Relaxed structures: CH3Cl3Sn

Shear strain was applied to CH3Cl3Sn between [001] and [010]. The strain is the decrease of the right angle between them, in hundredths of a radian. Only the atoms relaxed in the strained cells.

CH3Cl3Sn (Pnma), +1.2% shear strain between [001] and [010], relaxed in r2SCAN+D3(BJ):
{"group": "P2_1/c", "cell": {"a": 9.592, "b": 6.341, "c": 13.96, "beta": 132.71}, "sites": [["C", "4e", 0.2276, 0.6695, 0.477], ["Cl", "4e", 0.0786, 0.6507, 0.144], ["Cl", "4e", 0.2907, 0.1502, 0.3542], ["Cl", "4e", 0.4152, 0.1968, 0.666], ["H", "4e", 0.1297, 0.6187, 0.3759], ["H", "4e", 0.1819, 0.6175, 0.5261], ["H", "4e", 0.3716, 0.6187, 0.5288], ["Sn", "4e", 0.224, 0.0031, 0.4739]]}

CH3Cl3Sn (Pnma), +1.2% shear strain between [001] and [010], relaxed in rVV10:
{"group": "P2_1/c", "cell": {"a": 9.463, "b": 6.313, "c": 13.84, "beta": 132.45}, "sites": [["C", "4e", 0.2237, 0.662, 0.4729], ["Cl", "4e", 0.0858, 0.6573, 0.1465], ["Cl", "4e", 0.2928, 0.1569, 0.3517], ["Cl", "4e", 0.4188, 0.2054, 0.6691], ["H", "4e", 0.1201, 0.6175, 0.3695], ["H", "4e", 0.1799, 0.6103, 0.5247], ["H", "4e", 0.369, 0.6116, 0.5221], ["Sn", "4e", 0.2247, 0.0033, 0.4746]]}

CH3Cl3Sn (Pnma), +2.4% shear strain between [001] and [010], relaxed in r2SCAN+D3(BJ):
{"group": "P2_1/c", "cell": {"a": 9.592, "b": 6.341, "c": 13.876, "beta": 132.34}, "sites": [["C", "4e", 0.2284, 0.6694, 0.4771], ["Cl", "4e", 0.0768, 0.6508, 0.1432], ["Cl", "4e", 0.2907, 0.1498, 0.3533], ["Cl", "4e", 0.4143, 0.1967, 0.6659], ["H", "4e", 0.1331, 0.6184, 0.376], ["H", "4e", 0.181, 0.6169, 0.5254], ["H", "4e", 0.3721, 0.6193, 0.5298], ["Sn", "4e", 0.2241, 0.003, 0.4739]]}

CH3Cl3Sn (Pnma), +2.4% shear strain between [001] and [010], relaxed in rVV10:
{"group": "P2_1/c", "cell": {"a": 9.463, "b": 6.313, "c": 13.757, "beta": 132.07}, "sites": [["C", "4e", 0.2244, 0.6619, 0.473], ["Cl", "4e", 0.0841, 0.6575, 0.1456], ["Cl", "4e", 0.2927, 0.1568, 0.3507], ["Cl", "4e", 0.4185, 0.2052, 0.6691], ["H", "4e", 0.1208, 0.6173, 0.3696], ["H", "4e", 0.1823, 0.6096, 0.5261], ["H", "4e", 0.3688, 0.6122, 0.5208], ["Sn", "4e", 0.2247, 0.0032, 0.4746]]}

CH3Cl3Sn (Pnma), +3.6% shear strain between [001] and [010], relaxed in r2SCAN+D3(BJ):
{"group": "P2_1/c", "cell": {"a": 9.593, "b": 6.341, "c": 13.792, "beta": 131.97}, "sites": [["C", "4e", 0.2293, 0.669, 0.4776], ["Cl", "4e", 0.0751, 0.6506, 0.1426], ["Cl", "4e", 0.2909, 0.1491, 0.3524], ["Cl", "4e", 0.4134, 0.1965, 0.6659], ["H", "4e", 0.1344, 0.6175, 0.3766], ["H", "4e", 0.183, 0.6163, 0.527], ["H", "4e", 0.3723, 0.6196, 0.5295], ["Sn", "4e", 0.2241, 0.0026, 0.4739]]}

CH3Cl3Sn (Pnma), +3.6% shear strain between [001] and [010], relaxed in rVV10:
{"group": "P2_1/c", "cell": {"a": 9.464, "b": 6.313, "c": 13.673, "beta": 131.7}, "sites": [["C", "4e", 0.2252, 0.662, 0.4729], ["Cl", "4e", 0.0823, 0.658, 0.1447], ["Cl", "4e", 0.2927, 0.1569, 0.3498], ["Cl", "4e", 0.4181, 0.2052, 0.6691], ["H", "4e", 0.1217, 0.6174, 0.3695], ["H", "4e", 0.1844, 0.609, 0.5271], ["H", "4e", 0.3686, 0.613, 0.5196], ["Sn", "4e", 0.2247, 0.0033, 0.4745]]}
